Nb4V2Mo3 (P-3m1)

Nb4V2Mo3 was derived from Nb4W2Mo3 (P-3m1) by replacing W by V.

Method
The geometry is from r2SCAN (our DFT code, 500 eV cutoff) under symmetry constraints. Values from PBEsol (our DFT code) follow a separate relaxation.

Computing times, on virtual CPUs of a shared AMD EPYC server
Method | k-points | One run
r2SCAN (our DFT code) | 8×8×4 | 51 s on 1 CPU
PBEsol (our DFT code) | 8×8×4 | 28 s on 1 CPU
TPSS (Quantum ESPRESSO) | 8×8×4 | not given
HSE06 (our DFT code) | 8×8×4 | 75 s on 6 CPUs
One run is the wall time to compute the 9-atom cell from scratch, at fixed geometry with those k-points, plus any analysis of its bands, orbitals and charges, which differs between methods.

The resistivity is only the part that phonons cause in a perfect, ordered crystal, by the Boltzmann equation with harmonic phonons and no thermal expansion. In tests, half of 74 compounds measured 1.1 to 2 times r2SCAN's value, or 1.2 to 2.1 times PBEsol's, in part from their defects. A quarter measured more, carbides often several times as much, and a few about a third less than was computed. The mean over directions is the inverse of the mean conductivity, and is near a polycrystal's value.

Structure
data_Nb4V2Mo3
_symmetry_space_group_name_H-M 'P-3m1'
_symmetry_Int_Tables_number 164
_cell_length_a 4.526
_cell_length_b 4.526
_cell_length_c 8.168
_cell_angle_alpha 90
_cell_angle_beta 90
_cell_angle_gamma 120
loop_
_atom_site_label
_atom_site_fract_x
_atom_site_fract_y
_atom_site_fract_z
Nb1 0 0 0.3292
Nb2 0.3333 0.6667 0.1098
Mo1 0 0 0
Mo2 0.3333 0.6667 0.4486
V1 0.6667 0.3333 0.2303

Stability
At 0 K, r2SCAN finds no imaginary vibration in a supercell of 162 atoms.

Properties
Property | Method and value
Formation energy (eV/atom) | r2SCAN gives −0.057, PBEsol gives −0.056
Volume per atom (Å³) | r2SCAN gives 16.10, PBEsol gives 15.72
Resistivity from phonons at 300 K (mean over directions), in μΩ cm | r2SCAN gives 16.8, PBEsol gives 13.8
Bulk modulus (GPa) | PBEsol gives 216

It has no band gap in r2SCAN, and the states at the Fermi level are mainly V d and Nb d. It has none in HSE06 either.